Computed properties of Y2CTe (R3m)

This crystal was modelled from In2CTe (R3m; itself made from AlSb by substitution) by replacing In by Y.

How was it computed?
VASP relaxed the cell in PBEsol, with PBE PAW potentials (C, Y_sv, Te), a 520 eV cutoff, Gaussian smearing of 0.1 eV. A copy was also relaxed with the machine-learned potential SevenNet-l3i5.

Computing times, on virtual CPUs of a shared server
Method | k-points | One run
PBEsol (VASP) | 10×10×10 | 3.6 min on 1 CPU
revTPSS (VASP) | 10×10×10 | 2.2 min on 4 CPUs
SevenNet-l3i5 | n/a | under 1 s on 1 CPU
One run is the wall time to compute the 4-atom cell from scratch, at fixed geometry with those k-points, plus any analysis of its bands, orbitals and charges, which differs between methods.

The formation energy's elemental references include diamond-cubic C.

What does the calculation predict?
Method | Formation energy (eV/atom) | Volume per atom (Å³) | Bulk modulus (GPa)
PBEsol | −0.417 | 27.44 | n/a
SevenNet-l3i5 | −0.542 | 28.56 | 47

It has no band gap in PBEsol.

What is known of its stability?
At 0 K, SevenNet-l3i5 finds no imaginary vibration in a supercell of 16 atoms.

Where are the atoms?
The crystal is trigonal (R3m). Its primitive cell in JSON:
{"lattice_angstrom": [[-2.0214, -3.5012, 0.0], [4.0429, 0.0, 0.0], [0.0, 2.3342, 7.7537]], "species": ["C", "Y", "Y", "Te"], "fractional": [[0.2452, 0.6226, 0.8679], [0.968, 0.984, 0.952], [0.053, 0.5265, 0.5794], [0.2338, 0.1169, 0.3507]]}